Relaxed structures: WTe2

A uniaxial stress strained WTe2 along [010]. Positive strain is tensile. The atoms and the rest of the lattice relaxed, so that the only stress is the imposed one.

WTe2 (Pmn21), -2% uniaxial strain along [010], relaxed in r2SCAN+D3(BJ) (VASP):
{"group": "Pmn2_1", "cell": {"a": 3.522, "b": 6.148, "c": 14.311}, "sites": [["Te", "2a", 0, 0.1745, 0.405], ["Te", "2a", 0, 0.3308, 0.8617], ["Te", "2a", 0, 0.6743, 0.1101], ["Te", "2a", 0, 0.831, 0.6534], ["W", "2a", 0, 0.0722, 0.0155], ["W", "2a", 0, 0.5725, 0.4996]]}

WTe2 (Pmn21), -1% uniaxial strain along [010], relaxed in r2SCAN+D3(BJ) (VASP):
{"group": "Pmn2_1", "cell": {"a": 3.511, "b": 6.21, "c": 14.279}, "sites": [["Te", "2a", 0, 0.1885, 0.4053], ["Te", "2a", 0, 0.3173, 0.8617], ["Te", "2a", 0, 0.6623, 0.1098], ["Te", "2a", 0, 0.8427, 0.6534], ["W", "2a", 0, 0.0592, 0.0154], ["W", "2a", 0, 0.5853, 0.4997]]}

WTe2 (Pmn21), +1% uniaxial strain along [010], relaxed in r2SCAN+D3(BJ) (VASP):
{"group": "Pmn2_1", "cell": {"a": 3.494, "b": 6.336, "c": 14.19}, "sites": [["Te", "2a", 0, 0.2048, 0.4055], ["Te", "2a", 0, 0.3019, 0.8616], ["Te", "2a", 0, 0.649, 0.1095], ["Te", "2a", 0, 0.856, 0.6536], ["W", "2a", 0, 0.0444, 0.015], ["W", "2a", 0, 0.5999, 0.5001]]}

WTe2 (Pmn21), +2% uniaxial strain along [010], relaxed in r2SCAN+D3(BJ) (VASP):
{"group": "Pmn2_1", "cell": {"a": 3.485, "b": 6.399, "c": 14.141}, "sites": [["Te", "2a", 0, 0.2128, 0.4055], ["Te", "2a", 0, 0.2946, 0.8615], ["Te", "2a", 0, 0.6422, 0.1095], ["Te", "2a", 0, 0.863, 0.6536], ["W", "2a", 0, 0.037, 0.0147], ["W", "2a", 0, 0.6071, 0.5004]]}

WTe2 (Pmn21), +2% uniaxial strain along [010], other dimensions held, relaxed in r2SCAN+D3(BJ) (VASP):
{"group": "Pmn2_1", "cell": {"a": 3.502, "b": 6.399, "c": 14.236}, "sites": [["Te", "2a", 0, 0.2054, 0.4064], ["Te", "2a", 0, 0.3012, 0.8626], ["Te", "2a", 0, 0.6483, 0.1087], ["Te", "2a", 0, 0.8567, 0.6526], ["W", "2a", 0, 0.0438, 0.0148], ["W", "2a", 0, 0.6007, 0.5003]]}
